Relaxed structures: LiCd

The amount of In in LiCd was varied, by putting it in place of one Cd atom in cells of 32, 16 and 8 atoms. In each cell the atoms and the lattice relaxed.

In substituting for Cd in LiCd (R-3m), 6.25% In, relaxed in PBEsol (VASP):
{"group": "R-3m", "cell": {"a": 12.088, "c": 14.28}, "sites": [["Cd", "9e", 0, 0.5, 0], ["Cd", "18f", 0, 0.2534, 0], ["Cd", "18h", 0.0828, 0.1657, 0.6668], ["In", "3a", 0, 0, 0], ["Li", "3b", 0, 0, 0.5], ["Li", "9d", 0, 0.5, 0.5], ["Li", "18g", 0, 0.2494, 0.5], ["Li", "18h", 0.083, 0.166, 0.1662]]}

In substituting for Cd in LiCd (R-3m), 12.5% In, relaxed in PBEsol (VASP):
{"group": "R-3m", "cell": {"a": 6.057, "c": 28.722}, "sites": [["Cd", "3b", 0, 0, 0.5], ["Cd", "9d", 0, 0.5, 0.5], ["Cd", "9e", 0, 0.5, 0], ["In", "3a", 0, 0, 0], ["Li", "6c", 0, 0, 0.2497], ["Li", "18h", 0.0015, 0.5007, 0.7505]]}

In substituting for Cd in LiCd (R-3m), 25% In, relaxed in PBEsol (VASP):
{"group": "R-3m", "cell": {"a": 6.11, "c": 14.283}, "sites": [["Cd", "9e", 0, 0.5, 0], ["In", "3a", 0, 0, 0], ["Li", "3b", 0, 0, 0.5], ["Li", "9d", 0, 0.5, 0.5]]}
